Relaxed structures: Pb3TiSn2O9

In Pb3TiSn2O9, one Pb atom in 6 (site 3 of 3) was replaced by In or Bi. All runs used one cell of 30 atoms, in which the atoms and the lattice relaxed.

Pb3TiSn2O9 (P3m1), relaxed in r2SCAN (VASP):
{"group": "P3m1", "cell": {"a": 5.719, "c": 7.064}, "sites": [["O", "3d", 0.176, 0.3519, 0.1637], ["O", "3d", 0.3192, 0.1596, 0.8236], ["O", "3d", 0.5013, 0.0026, 0.4867], ["Pb", "1a", 0, 0, 0.5488], ["Pb", "1b", "1/3", "2/3", 0.8927], ["Pb", "1c", "2/3", "1/3", 0.2107], ["Sn", "1a", 0, 0, 0.0166], ["Sn", "1c", "2/3", "1/3", 0.6738], ["Ti", "1b", "1/3", "2/3", 0.3509]]}

Pb3TiSn2O9 (P3m1), relaxed in PBEsol (VASP):
{"group": "P3m1", "cell": {"a": 5.704, "c": 7.055}, "sites": [["O", "3d", 0.0152, 0.5076, 0.177], ["O", "3d", 0.1566, 0.3133, 0.8358], ["O", "3d", 0.3355, 0.1678, 0.5139], ["Pb", "1a", 0, 0, 0.1076], ["Pb", "1b", "1/3", "2/3", 0.4503], ["Pb", "1c", "2/3", "1/3", 0.789], ["Sn", "1b", "1/3", "2/3", 0.9818], ["Sn", "1c", "2/3", "1/3", 0.3266], ["Ti", "1a", 0, 0, 0.649]]}

In substituting for Pb (site 3 of 3) in Pb3TiSn2O9 (P3m1), 1 in 6, spin-polarized, relaxed in r2SCAN (VASP):
30
Lattice="5.7118 0 0 -2.8559 4.9466 0 0 0 14.1505" pbc="T T T"
Sn 0 0 0.139
O 0 1.754 1.141
O -1.337 4.07 1.141
O 1.337 4.07 1.141
Pb 2.856 1.649 1.5
Ti 0 3.298 2.483
O 2.856 0.011 3.443
O 1.437 2.468 3.443
O 4.274 2.468 3.443
In 0 0 4.069
Sn 2.856 1.649 4.736
O 1.351 0.78 5.788
O 4.361 0.78 5.788
O 2.856 3.386 5.788
Pb 0 3.298 6.304
Sn 0 0 7.208
O 0 1.747 8.219
O -1.343 4.073 8.219
O 1.343 4.073 8.219
Pb 2.856 1.649 8.59
Ti 0 3.298 9.56
O 2.856 0.017 10.507
O 1.443 2.465 10.507
O 4.269 2.465 10.507
Pb 0 0 10.991
Sn 2.856 1.649 11.851
O 1.363 0.787 12.896
O 4.349 0.787 12.896
O 2.856 3.373 12.896
Pb 0 3.298 13.401

In substituting for Pb (site 3 of 3) in Pb3TiSn2O9 (P3m1), 1 in 6, spin-polarized, relaxed in PBEsol (VASP):
30
Lattice="5.6971 0 0 -2.8486 4.9338 0 0 0 14.1307" pbc="T T T"
Sn 0 0 0.149
O 0 1.756 1.144
O -1.328 4.056 1.144
O 1.328 4.056 1.144
Pb 2.849 1.645 1.498
Ti 0 3.289 2.48
O 2.849 0.009 3.433
O 1.432 2.462 3.433
O 4.265 2.462 3.433
In 0 0 4.058
Sn 2.849 1.645 4.729
O 1.345 0.776 5.78
O 4.353 0.776 5.78
O 2.849 3.381 5.78
Pb 0 3.289 6.293
Sn 0 0 7.208
O 0 1.749 8.212
O -1.334 4.059 8.212
O 1.334 4.059 8.212
Pb 2.849 1.645 8.578
Ti 0 3.289 9.548
O 2.849 0.014 10.49
O 1.436 2.46 10.49
O 4.261 2.46 10.49
Pb 0 0 10.977
Sn 2.849 1.645 11.831
O 1.355 0.782 12.875
O 4.342 0.782 12.875
O 2.849 3.369 12.875
Pb 0 3.289 13.378

Bi substituting for Pb (site 3 of 3) in Pb3TiSn2O9 (P3m1), 1 in 6, relaxed in r2SCAN (VASP):
30
Lattice="5.7665 0 0 -2.8832 4.9939 0 0 0 14.2396" pbc="T T T"
Sn 0 0 0.137
O 0 1.763 1.146
O -1.357 4.113 1.146
O 1.357 4.113 1.146
Pb 2.883 1.665 1.482
Ti 0 3.329 2.485
O 2.883 0.024 3.419
O 1.463 2.485 3.419
O 4.304 2.485 3.419
Bi 0 0 4.127
Sn 2.883 1.665 4.73
O 1.33 0.768 5.752
O 4.437 0.768 5.752
O 2.883 3.459 5.752
Pb 0 3.329 6.454
Sn 0 0 7.334
O 0 1.787 8.262
O -1.336 4.1 8.262
O 1.336 4.1 8.262
Pb 2.883 1.665 8.718
Ti 0 3.329 9.695
O 2.883 0.037 10.571
O 1.474 2.478 10.571
O 4.292 2.478 10.571
Pb 0 0 11.107
Sn 2.883 1.665 11.948
O 1.37 0.791 12.975
O 4.396 0.791 12.975
O 2.883 3.411 12.975
Pb 0 3.329 13.524

Bi substituting for Pb (site 3 of 3) in Pb3TiSn2O9 (P3m1), 1 in 6, relaxed in PBEsol (VASP):
30
Lattice="5.7512 0 0 -2.8756 4.9807 0 0 0 14.2312" pbc="T T T"
Sn 0 0 0.149
O 0 1.768 1.149
O -1.344 4.097 1.149
O 1.344 4.097 1.149
Pb 2.876 1.66 1.48
Ti 0 3.32 2.484
O 2.876 0.02 3.406
O 1.455 2.481 3.406
O 4.296 2.481 3.406
Bi 0 0 4.122
Sn 2.876 1.66 4.727
O 1.325 0.765 5.752
O 4.427 0.765 5.752
O 2.876 3.451 5.752
Pb 0 3.32 6.444
Sn 0 0 7.343
O 0 1.795 8.266
O -1.321 4.083 8.266
O 1.321 4.083 8.266
Pb 2.876 1.66 8.71
Ti 0 3.32 9.69
O 2.876 0.031 10.56
O 1.465 2.475 10.56
O 4.287 2.475 10.56
Pb 0 0 11.105
Sn 2.876 1.66 11.939
O 1.362 0.786 12.965
O 4.389 0.786 12.965
O 2.876 3.408 12.965
Pb 0 3.32 13.511
